Crystal record: LiPdO6Cl (P312)

This crystal was derived from LiNiO6I (P312; itself made from NaNiO6I by substitution) by replacing I by Cl, then replacing Ni by Pd.

How was it computed?
Structure relaxed by PBE in the program VASP. Relaxed separately: the machine-learned potential PET-OMAD-S.

Computing times, on virtual CPUs of a shared server
Method | k-points | One run
PBE (VASP) | 7×7×6 | 87 s on 1 CPU
PET-OMAD-S | n/a | under 1 s on 1 CPU
One run is the wall time to compute the 9-atom cell from scratch, at fixed geometry with those k-points, plus any analysis of its bands, orbitals and charges, which differs between methods.

In PBE, the conduction edge lies off the points of symmetry and was only roughly located, which at times puts the electron mass 10% or more off.

Where are the atoms?
data_LiPdO6Cl
_symmetry_space_group_name_H-M 'P312'
_symmetry_Int_Tables_number 149
_cell_length_a 4.877
_cell_length_b 4.877
_cell_length_c 4.726
_cell_angle_alpha 90
_cell_angle_beta 90
_cell_angle_gamma 120
loop_
_atom_site_label
_atom_site_fract_x
_atom_site_fract_y
_atom_site_fract_z
Li1 0.3333 0.6667 0
O1 0.2907 0.2801 0.2886
Pd1 0.6667 0.3333 0.5
Cl1 0 0 0.5

Li has 6 O at 2.25 Å; Pd has 6 O at 1.99 Å; Cl has 6 O at 1.71 Å.

What does the calculation predict?
Band gap (eV): PBE gives 1.34
Formation energy (eV/atom): PBE gives −0.118
Volume per atom (Å³): PBE gives 10.82, PET-OMAD-S gives 10.47
Bulk modulus (GPa): PBE gives 72, PET-OMAD-S gives 76
Harmonic-mean electron mass (m_e): PBE gives 1.573
Shear modulus (GPa): PBE gives 27, PET-OMAD-S gives 28
Highest TO phonon at Γ (cm⁻¹): PBE gives 688, PET-OMAD-S gives 716

In PBE the gap is indirect; the valence edge is mainly O p; the conduction edge is mainly O p and Pd d. Local-orbital RPBE in the program SIESTA disagrees on the formation energy, giving 0.050 eV/atom.

What is known of its stability?
At 0 K, PBE finds no imaginary vibration at the zone centre.